Relaxed structures: In4AlP2As3

Films of In4AlP2As3 with (11-20) faces were cut to different thicknesses. Each has the bulk's composition, and bare surfaces. Indices refer to the conventional cell of the ordered crystal (R3m). The in-plane lattice was held at the bulk's, and all atoms relaxed.

The (11-20) surface of In4AlP2As3 (R3m), 4.2 Å film, relaxed in PBE (VASP):
20
Lattice="17.5458 0.0002 0 -1.025 7.2732 0 0 0 15.1205" pbc="T T F"
As -0.323 3.487 6.115
As 9.945 4.854 6.128
As 2.854 6.532 6.161
P 14.107 0.531 6.296
P 6.722 1.964 6.6
In 16.38 1.231 7.236
In 1.998 4.237 7.18
In 12.258 5.576 7.226
In 9.052 2.675 7.34
Al 4.968 7.1 7.275
Al 5.481 3.463 7.846
In 8.54 6.311 7.781
In 2.51 0.6 7.94
In 12.77 1.939 7.895
In 15.868 4.867 7.884
P 6.21 5.601 8.521
P 13.595 4.168 8.824
As 10.458 1.217 8.993
As 3.367 2.895 8.96
As -0.836 7.123 9.005

The (11-20) surface of In4AlP2As3 (R3m), 6.4 Å film, relaxed in PBE (VASP):
30
Lattice="17.5458 0.0002 0 -1.025 7.2732 0 0 0 17.2409" pbc="T T F"
As 17.015 3.708 6.152
As 9.701 5.115 6.17
As 2.808 6.664 6.174
P 13.941 0.705 6.296
P 6.554 2.079 6.546
In 16.382 1.227 6.804
In 2.001 4.217 6.775
In 9.012 2.666 6.86
In 12.228 5.586 6.86
Al 5.045 7.092 7.069
In 2.926 0.206 8.62
As 10.454 1.275 8.62
In 13.134 1.619 8.62
As 3.352 2.844 8.62
Al 5.837 3.098 8.62
P 13.548 4.203 8.62
In 16.163 4.501 8.62
P 6.176 5.621 8.62
In 8.802 5.944 8.62
As -0.788 7.123 8.62
Al 5.045 7.092 10.172
In 16.382 1.227 10.437
In 9.012 2.666 10.381
In 12.228 5.586 10.381
In 2.001 4.217 10.466
P 6.554 2.079 10.695
P 13.941 0.705 10.945
As 17.015 3.708 11.089
As 9.701 5.115 11.071
As 2.808 6.664 11.067

The (11-20) surface of In4AlP2As3 (R3m), 8.5 Å film, relaxed in PBE (VASP):
40
Lattice="17.5458 0.0002 0 -1.025 7.2732 0 0 0 19.3614" pbc="T T F"
As -0.475 3.691 6.063
As 9.713 5.084 6.094
As 2.827 6.659 6.123
P 13.894 0.715 6.284
P 6.562 2.078 6.663
In 16.306 1.293 6.887
In 2.001 4.261 6.882
In 8.999 2.719 7.025
In 12.171 5.625 6.973
Al 4.977 7.116 7.223
In 2.768 0.308 8.401
In 16.102 4.604 8.398
In 8.721 6.033 8.41
In 13.051 1.701 8.514
Al 5.8 3.168 8.634
As 10.4 1.317 8.739
As 3.326 2.89 8.708
P 13.532 4.251 8.652
P 6.144 5.662 8.699
As -0.896 7.197 8.672
As 9.887 4.954 10.623
P 14.045 0.614 10.709
P 6.657 2.025 10.662
As -0.383 3.56 10.689
As 2.814 6.526 10.654
Al 5.287 6.805 10.728
In 12.539 5.337 10.847
In 16.615 0.968 10.964
In 9.234 2.396 10.952
In 2.255 3.945 10.961
Al 5.489 3.479 12.139
In 8.487 6.356 12.337
In 12.684 1.989 12.388
In 2.513 0.624 12.48
In 15.794 4.929 12.474
P 6.049 5.714 12.698
P 13.381 4.351 13.078
As 3.34 3.022 13.239
As 0.038 0.054 13.298
As 10.225 1.447 13.267
